Crystal record: Sr3CaSe4 (Cmmm)

The starting structure is that of Sr3CaS4 (Cmmm), with S replaced by Se.

We optimised the atoms and lattice with plane-wave PBE in GPAW, keeping the symmetry. We then ran the hybrid r2SCANh (VASP) and r2SCAN (VASP) on the result. For comparison we relaxed it with the machine-learned potential PET-OMAD-S+D3(BJ).

Computing times, on virtual CPUs of a shared server
Method | k-points | One run
PBE (GPAW) | 4×4×6 | 3.8 min on 2 CPUs
r2SCAN (VASP) | 4×4×6 | not given
r2SCANh (VASP) | 2×2×3 | not given
PET-OMAD-S+D3(BJ) | n/a | under 1 s on 1 CPU
One run is the wall time to compute the 8-atom cell from scratch, at fixed geometry with those k-points, plus any analysis of its bands, orbitals and charges, which differs between methods.

The crystal is orthorhombic (Cmmm). Its primitive cell in fractional coordinates:
a, b, c = 7.617, 7.617, 4.398 Å; α, β, γ = 90°, 90°, 109.46°
Ca 0 0 0
Se 0.2456 0.7544 0
Se 0.7544 0.2456 0
Se 0.7585 0.7585 0.5
Se 0.2415 0.2415 0.5
Sr 0 0.5 0.5
Sr 0.5 0 0.5
Sr 0.5 0.5 0

Sr has 6 Se at 3.11 to 3.16 Å; Ca has 6 Se at 3.06 Å.

Property | Method and value
Band gap (eV) | PBE gives 2.22, r2SCANh gives 3.21, r2SCAN gives 2.63
Formation energy (eV/atom) | PBE gives −2.044, PET-OMAD-S+D3(BJ) gives −2.119
Volume per atom (Å³) | PBE gives 30.08, PET-OMAD-S+D3(BJ) gives 27.46
Bulk modulus (GPa) | PBE gives 43, PET-OMAD-S+D3(BJ) gives 50
Harmonic-mean hole mass (m_e) | PBE gives 0.43, r2SCAN gives 0.46
Shear modulus (GPa) | PBE gives 28, PET-OMAD-S+D3(BJ) gives 30
Highest TO phonon at Γ (cm⁻¹) | PBE gives 193, PET-OMAD-S+D3(BJ) gives 206

In PBE the gap is nearly direct; the valence edge is mainly Se p; the conduction edge is mainly Sr d and Ca d.

At 0 K, PBE finds no imaginary vibration at the zone centre.